Relaxed structures: V2TaMoS8

In V2TaMoS8, one S atom in 16 (site 4 of 4) was replaced by As or I. All runs used one cell of 24 atoms, in which the atoms and the lattice relaxed.

V2TaMoS8 (Pmm2), spin-polarized, relaxed in r2SCAN+D3(BJ):
{"group": "Pmm2", "cell": {"a": 3.217, "b": 12.088, "c": 5.575}, "sites": [["Mo", "1c", 0.5, 0, 0.3347], ["S", "2g", 0, 0.1277, 0.1702], ["S", "2g", 0, 0.3787, 0.8335], ["S", "2h", 0.5, 0.1297, 0.6635], ["S", "2h", 0.5, 0.3788, 0.3335], ["Ta", "1a", 0, 0, 0.8302], ["V", "1b", 0, 0.5, 0.1668], ["V", "1d", 0.5, 0.5, 0.6669]]}

V2TaMoS8 (Pmm2), spin-polarized, relaxed in rVV10:
{"group": "Pmm2", "cell": {"a": 3.259, "b": 12.164, "c": 5.649}, "sites": [["Mo", "1c", 0.5, 0, 0.3343], ["S", "2g", 0, 0.1291, 0.1704], ["S", "2g", 0, 0.378, 0.8333], ["S", "2h", 0.5, 0.1307, 0.6637], ["S", "2h", 0.5, 0.3781, 0.3332], ["Ta", "1a", 0, 0, 0.8315], ["V", "1b", 0, 0.5, 0.1665], ["V", "1d", 0.5, 0.5, 0.6666]]}

V2TaMoS8 (Pmm2), spin-polarized, relaxed in r2SCAN+rVV10:
{"group": "Pmm2", "cell": {"a": 3.222, "b": 12.175, "c": 5.584}, "sites": [["Mo", "1a", 0, 0, 0.3347], ["S", "2g", 0, 0.1289, 0.6635], ["S", "2g", 0, 0.3794, 0.3335], ["S", "2h", 0.5, 0.1269, 0.1702], ["S", "2h", 0.5, 0.3794, 0.8335], ["Ta", "1c", 0.5, 0, 0.8302], ["V", "1b", 0, 0.5, 0.6669], ["V", "1d", 0.5, 0.5, 0.1667]]}

V2TaMoS8 (Pmm2), spin-polarized, relaxed in HSE06+D3(BJ):
{"group": "Pmm2", "cell": {"a": 3.164, "b": 11.689, "c": 5.485}, "sites": [["Mo", "1c", 0.5, 0, 0.3364], ["S", "2g", 0, 0.1313, 0.1714], ["S", "2g", 0, 0.3754, 0.8334], ["S", "2h", 0.5, 0.1348, 0.6631], ["S", "2h", 0.5, 0.3754, 0.3332], ["Ta", "1a", 0, 0, 0.828], ["V", "1b", 0, 0.5, 0.1667], ["V", "1d", 0.5, 0.5, 0.6665]]}

As substituting for S (site 4 of 4) in V2TaMoS8 (Pmm2), 1 in 16, spin-polarized, relaxed in r2SCAN+D3(BJ):
24
Lattice="-6.5189 0 0 3.2595 -0.0015 5.6505 0 11.9508 -0.0034" pbc="T T T"
S -3.267 4.488 0.933
S 0.008 4.488 0.933
S -3.255 7.476 0.941
S -0.005 7.476 0.941
Ta -3.246 0.015 0.964
Ta -0.013 0.015 0.964
V -4.889 5.982 1.654
S -4.889 1.563 1.909
S -1.63 1.578 1.902
V -1.63 5.982 1.879
S -4.889 10.419 1.897
S -1.63 10.405 1.898
Mo -1.63 0.017 3.745
Mo 1.63 0.008 3.764
S -1.63 4.487 3.772
As 1.63 4.687 3.764
S 1.63 7.005 3.764
S -1.63 7.475 3.758
S -3.261 1.54 4.689
S 0.002 1.54 4.689
S -3.254 10.439 4.688
S -0.005 10.439 4.688
V -3.065 5.981 4.818
V -0.195 5.981 4.818

As substituting for S (site 4 of 4) in V2TaMoS8 (Pmm2), 1 in 16, spin-polarized, relaxed in rVV10:
24
Lattice="-6.5925 0 0 3.2962 -0.0089 5.7134 0 12.0547 -0.0191" pbc="T T T"
S -3.29 4.528 0.934
S -0.006 4.528 0.934
S -3.283 7.551 0.943
S -0.014 7.551 0.943
Ta -3.293 0.015 0.972
Ta -0.003 0.015 0.972
V -4.944 6.036 1.648
S -4.944 1.588 1.941
S -1.648 1.589 1.935
V -1.648 6.037 1.885
S -4.944 10.495 1.907
S -1.648 10.494 1.911
Mo -1.648 0.012 3.81
Mo 1.648 0.002 3.813
S -1.648 4.522 3.784
As 1.648 4.685 3.787
S 1.648 7.038 3.792
S -1.648 7.548 3.777
S -3.302 1.564 4.749
S 0.005 1.564 4.749
S -3.294 10.506 4.73
S -0.002 10.506 4.73
V -3.09 6.032 4.862
V -0.206 6.032 4.862

As substituting for S (site 4 of 4) in V2TaMoS8 (Pmm2), 1 in 16, spin-polarized, relaxed in r2SCAN+rVV10:
24
Lattice="-6.5294 0 0 3.2647 -0.0028 5.6576 0 12.0316 -0.0063" pbc="T T T"
S -3.272 4.524 0.933
S 0.008 4.524 0.933
S -3.261 7.517 0.942
S -0.004 7.517 0.942
Ta -3.25 0.016 0.964
Ta -0.014 0.016 0.964
V -4.897 6.02 1.654
S -4.897 1.564 1.911
S -1.632 1.581 1.903
V -1.632 6.02 1.881
S -4.897 10.5 1.895
S -1.632 10.485 1.896
Mo -1.632 0.017 3.749
Mo 1.632 0.009 3.769
S -1.632 4.523 3.776
As 1.632 4.726 3.766
S 1.632 7.048 3.768
S -1.632 7.516 3.764
S -3.266 1.542 4.694
S 0.001 1.542 4.694
S -3.259 10.518 4.69
S -0.006 10.518 4.69
V -3.068 6.019 4.825
V -0.196 6.019 4.825

As substituting for S (site 4 of 4) in V2TaMoS8 (Pmm2), 1 in 16, spin-polarized, relaxed in HSE06+D3(BJ):
24
Lattice="-6.4176 0 0 3.2088 -0.004 5.562 0 11.5695 -0.0087" pbc="T T T"
S -3.218 4.306 0.905
S 0.009 4.306 0.905
S -3.208 7.273 0.914
S -0.001 7.273 0.914
Ta -3.199 0.012 0.968
Ta -0.01 0.012 0.968
V -4.813 5.785 1.616
V -1.604 5.792 1.841
S -4.813 1.571 1.893
S -1.604 1.583 1.883
S -4.813 10.023 1.871
S -1.604 10.014 1.872
Mo -1.604 0.012 3.685
Mo 1.604 0.001 3.7
S -1.604 4.302 3.708
As 1.604 4.515 3.691
S 1.604 6.851 3.694
S -1.604 7.273 3.697
S -3.213 1.529 4.619
S 0.004 1.529 4.619
S -3.205 10.059 4.613
S -0.004 10.059 4.613
V -3.016 5.783 4.734
V -0.193 5.783 4.734

I substituting for S (site 4 of 4) in V2TaMoS8 (Pmm2), 1 in 16, spin-polarized, relaxed in r2SCAN+D3(BJ):
24
Lattice="-6.4762 0 0 3.2381 0.004 5.612 0 12.3535 0.0084" pbc="T T T"
S -3.238 4.819 0.942
S 0 4.819 0.942
S -3.245 7.758 0.936
S 0.007 7.758 0.936
Ta -3.228 12.288 0.966
Ta -0.01 12.288 0.966
V -4.857 6.283 1.78
S -4.857 1.497 1.876
S -1.619 1.517 1.882
V -1.619 6.306 1.877
S -4.857 10.735 1.897
S -1.619 10.722 1.894
I 1.619 4.397 3.75
S -1.619 4.822 3.748
S 1.619 7.598 3.746
Mo -1.619 12.291 3.724
Mo 1.619 12.297 3.738
S -1.619 7.762 3.755
S -3.228 1.47 4.658
S -0.01 1.47 4.658
V -3.154 6.286 4.732
V -0.084 6.286 4.732
S -3.238 10.763 4.664
S -0.001 10.763 4.664

I substituting for S (site 4 of 4) in V2TaMoS8 (Pmm2), 1 in 16, spin-polarized, relaxed in rVV10:
24
Lattice="-6.5622 0 0 3.2811 0.0019 5.6861 0 12.4261 0.0038" pbc="T T T"
S -3.284 7.815 0.948
S 0.003 7.815 0.948
S -3.28 4.843 0.951
S -0.001 4.843 0.951
Ta -3.273 12.359 0.964
Ta -0.008 12.359 0.964
V -4.922 6.329 1.8
S -4.922 1.512 1.902
S -1.641 1.53 1.91
V -1.641 6.349 1.897
S -4.922 10.784 1.92
S -1.641 10.775 1.917
I 1.641 4.402 3.794
S -1.641 4.846 3.792
S 1.641 7.631 3.793
S -1.641 7.817 3.797
Mo -1.641 12.361 3.781
Mo 1.641 12.367 3.792
S -3.27 1.495 4.721
S -0.011 1.495 4.721
S -3.281 10.801 4.72
S 0 10.801 4.72
V -3.197 6.33 4.791
V -0.084 6.33 4.791

I substituting for S (site 4 of 4) in V2TaMoS8 (Pmm2), 1 in 16, spin-polarized, relaxed in r2SCAN+rVV10:
24
Lattice="-6.4859 0 0 3.243 0.0035 5.6198 0 12.4386 0.0073" pbc="T T T"
S -3.242 4.86 0.943
S -0.001 4.86 0.943
S -3.251 7.804 0.937
S 0.008 7.804 0.937
Ta -3.233 12.374 0.965
Ta -0.01 12.374 0.965
V -4.864 6.325 1.785
S -4.864 1.498 1.879
S -1.621 1.517 1.885
V -1.621 6.349 1.879
S -4.864 10.82 1.898
S -1.621 10.806 1.895
Mo -1.621 12.376 3.729
Mo 1.621 12.382 3.743
I 1.621 4.43 3.754
S -1.621 4.863 3.752
S 1.621 7.643 3.751
S -1.621 7.807 3.761
S -3.233 1.472 4.664
S -0.01 1.472 4.664
V -3.161 6.328 4.737
V -0.082 6.328 4.737
S -3.242 10.846 4.669
S -0.001 10.846 4.669
